Relaxed structures: HfSnTe4

One point defect at a time was put into HfSnTe4: Sn vacancy; Hf vacancy; Xe interstitial. The perfect cell has 36 atoms. Its lattice was held, and the atoms relaxed.

A neutral Sn vacancy in HfSnTe4 (Cmc21), 36-atom cell, relaxed in r2SCAN+D3(BJ):
35
Lattice="6.0967 8.1849 0 -6.0967 8.1849 0 0 0 11.4245" pbc="T T T"
Hf 0.001 2.493 0.008
Hf 2.031 10.678 0.008
Te 4.064 9.917 2.091
Te -3.967 9.969 2.056
Te -0.098 9.969 2.056
Sn 0.128 4.578 2.153
Sn 1.904 12.763 2.153
Te -2.032 6.387 2.735
Te 2.246 6.306 2.779
Te -0.214 14.491 2.779
Te 0.011 3.715 4.911
Te 2.021 11.899 4.911
Te -2.032 11.953 4.873
Te -4.098 7.827 5.344
Te 0.034 7.827 5.344
Te 4.064 7.911 5.479
Hf -2.032 5.72 5.681
Hf 2.084 5.7 5.678
Hf -0.052 13.885 5.678
Te -4.064 6.532 7.767
Te -0.001 6.532 7.767
Te 4.064 6.514 7.824
Sn 2.087 3.625 7.862
Sn -2.032 3.684 7.883
Sn -0.054 11.81 7.862
Te -2.032 9.864 8.402
Te -0.002 1.81 8.466
Te 2.034 9.995 8.466
Te -2.032 4.511 10.638
Te 2.109 4.447 10.65
Te -0.076 12.632 10.65
Te -4.126 8.457 11.201
Te 0.062 8.457 11.201
Te 4.064 8.532 11.161
Hf -2.032 10.548 11.29

A neutral Sn vacancy in HfSnTe4 (Cmc21), 36-atom cell, relaxed in rVV10:
35
Lattice="6.1893 8.1951 0 -6.1893 8.1951 0 0 0 11.6121" pbc="T T T"
Hf 0.001 2.469 0.002
Hf 2.062 10.664 0.002
Te 4.126 9.92 2.135
Te -4.022 9.974 2.107
Te -0.104 9.974 2.107
Sn 0.137 4.609 2.171
Sn 1.926 12.804 2.171
Te 2.309 6.365 2.825
Te -2.063 6.456 2.791
Te -0.246 14.56 2.825
Te -2.063 11.944 4.944
Te 0.008 3.717 4.999
Te 2.055 11.912 4.999
Te -4.172 7.894 5.403
Te 0.046 7.894 5.403
Te 4.126 7.98 5.568
Hf 2.121 5.728 5.754
Hf -2.063 5.763 5.759
Hf -0.057 13.923 5.754
Te -4.134 6.56 7.885
Te 0.008 6.56 7.885
Sn 2.118 3.604 7.982
Sn -2.063 3.674 8.004
Te 4.126 6.525 7.95
Sn -0.055 11.799 7.982
Te -0.006 1.753 8.625
Te -2.063 9.815 8.571
Te 2.069 9.948 8.625
Te -2.063 4.524 10.827
Te 2.146 4.461 10.843
Te -0.083 12.656 10.843
Te 4.126 8.489 11.343
Te -4.193 8.416 11.392
Te 0.066 8.416 11.392
Hf -2.063 10.546 11.485

A neutral Hf vacancy in HfSnTe4 (Cmc21), 36-atom cell, relaxed in r2SCAN+D3(BJ):
35
Lattice="6.0967 8.1849 0 -6.0967 8.1849 0 0 0 11.4245" pbc="T T T"
Sn -2.032 12.371 1.951
Sn 0 4.595 2.147
Te -4.188 9.896 2.091
Te 0.123 9.896 2.091
Te 4.064 9.895 2.08
Sn 2.032 12.78 2.147
Te 2.143 6.298 2.73
Te -2.032 6.474 2.724
Te -0.111 14.483 2.73
Te -0.013 3.702 4.9
Te -2.032 11.837 4.927
Te 2.045 11.887 4.9
Te -4.097 7.838 5.367
Te 0.032 7.838 5.367
Te 4.064 7.831 5.422
Hf 2.064 5.655 5.696
Hf -2.032 5.753 5.667
Hf -0.031 13.84 5.696
Sn -2.032 3.689 7.846
Te -4.116 6.497 7.764
Te 0.052 6.497 7.764
Te 4.064 6.494 7.805
Sn 2.111 3.613 7.993
Sn -0.078 11.798 7.993
Te -0.021 1.789 8.449
Te 2.053 9.974 8.449
Te -2.032 9.82 8.6
Te -2.032 4.544 10.603
Te 1.888 4.639 10.633
Te 0.145 12.824 10.633
Te 4.064 8.496 11.185
Te -4.108 8.631 11.153
Te 0.044 8.631 11.153
Hf -0.009 2.529 11.366
Hf 2.042 10.714 11.366

A neutral Hf vacancy in HfSnTe4 (Cmc21), 36-atom cell, relaxed in rVV10:
35
Lattice="6.1893 8.1951 0 -6.1893 8.1951 0 0 0 11.6121" pbc="T T T"
Sn -2.063 12.352 1.896
Te -4.317 9.845 2.141
Te 0.191 9.845 2.141
Te 4.126 9.911 2.116
Sn 0.01 4.634 2.165
Sn 2.053 12.829 2.165
Te 2.2 6.357 2.801
Te -2.063 6.558 2.785
Te -0.137 14.552 2.801
Te -0.011 3.71 4.989
Te -2.063 11.849 5.02
Te 2.074 11.905 4.989
Te -4.16 7.913 5.46
Te 0.034 7.913 5.46
Te 4.126 7.91 5.514
Hf 2.101 5.689 5.777
Hf -2.063 5.801 5.752
Hf -0.038 13.884 5.777
Te -4.187 6.519 7.904
Te 0.061 6.519 7.904
Te 4.126 6.519 7.939
Sn -2.063 3.678 7.957
Sn 2.147 3.586 8.103
Sn -0.084 11.781 8.103
Te -0.025 1.73 8.602
Te 2.088 9.925 8.602
Te -2.063 9.758 8.795
Te -2.063 4.557 10.784
Te 1.887 4.678 10.804
Te 0.176 12.873 10.804
Te -4.163 8.58 11.325
Te 0.036 8.58 11.325
Te 4.126 8.45 11.376
Hf -0.01 2.51 11.538
Hf 2.073 10.705 11.538

A neutral Xe interstitial in HfSnTe4 (Cmc21), 36-atom cell, relaxed in r2SCAN+D3(BJ):
37
Lattice="6.0967 8.1849 0 -6.0967 8.1849 0 0 0 11.4245" pbc="T T T"
Hf -0.015 2.464 0.037
Hf -2.104 10.546 0.069
Hf 2.011 10.542 0.083
Te -0.088 14.436 1.537
Te 4.07 9.868 2.029
Te -4.098 9.876 2.108
Sn 2.085 12.687 2.117
Te -0.03 9.823 2.208
Sn -2.159 12.594 2.19
Sn -0.044 4.605 2.279
Te 2.077 6.428 2.914
Te -2.129 6.451 2.915
Te -0.146 15.752 3.925
Te 1.8 12.174 4.905
Te -0.086 3.672 5.011
Te -1.959 12.079 4.968
Xe 3.317 9.125 5.452
Te -0.123 7.786 5.607
Hf 1.897 5.612 5.808
Hf -2.141 5.685 5.902
Te -4.083 7.91 5.892
Hf 0.078 14.029 6.177
Te 3.931 6.398 7.804
Sn -0.065 11.711 7.886
Sn -2.115 3.549 7.971
Sn 2.018 3.612 7.95
Te -0.049 6.381 7.951
Te -3.955 6.317 8.247
Te -0.038 1.732 8.529
Te -2.086 9.888 8.519
Te 1.95 9.871 8.631
Te -0.043 12.421 10.64
Te -2.053 4.428 10.703
Te 2.01 4.445 10.69
Te 4.027 8.48 11.069
Te -4.107 8.46 11.157
Te -0.054 8.38 11.318

A neutral Xe interstitial in HfSnTe4 (Cmc21), 36-atom cell, relaxed in rVV10:
37
Lattice="6.1893 8.1951 0 -6.1893 8.1951 0 0 0 11.6121" pbc="T T T"
Hf -2.132 10.525 0.056
Hf 2.04 10.503 0.06
Te -0.061 14.468 1.569
Te 4.137 9.835 2.026
Te -4.158 9.863 2.115
Te -0.027 9.805 2.246
Sn -2.19 12.606 2.247
Sn 2.149 12.689 2.162
Sn -0.046 4.622 2.311
Te -2.161 6.515 2.992
Te 2.113 6.482 2.993
Te -0.131 15.85 4.017
Te 1.806 12.228 5.024
Te -0.104 3.681 5.122
Te -1.989 12.118 5.099
Xe 3.339 9.163 5.503
Te -0.134 7.86 5.7
Hf 1.901 5.642 5.9
Te -4.129 8.02 5.929
Hf -2.186 5.742 6.009
Hf 0.094 14.13 6.314
Te 3.98 6.453 7.948
Sn -0.063 11.728 7.997
Sn -2.154 3.542 8.095
Sn 2.036 3.594 8.074
Te -0.054 6.417 8.101
Te -4.011 6.329 8.407
Te -0.046 1.67 8.66
Te -2.11 9.86 8.668
Te 1.967 9.831 8.762
Te -0.035 12.43 10.833
Te -2.072 4.42 10.895
Te 2.036 4.451 10.881
Te 4.076 8.395 11.201
Te -4.153 8.4 11.291
Te -0.06 8.32 11.494
Hf -0.008 2.416 11.611
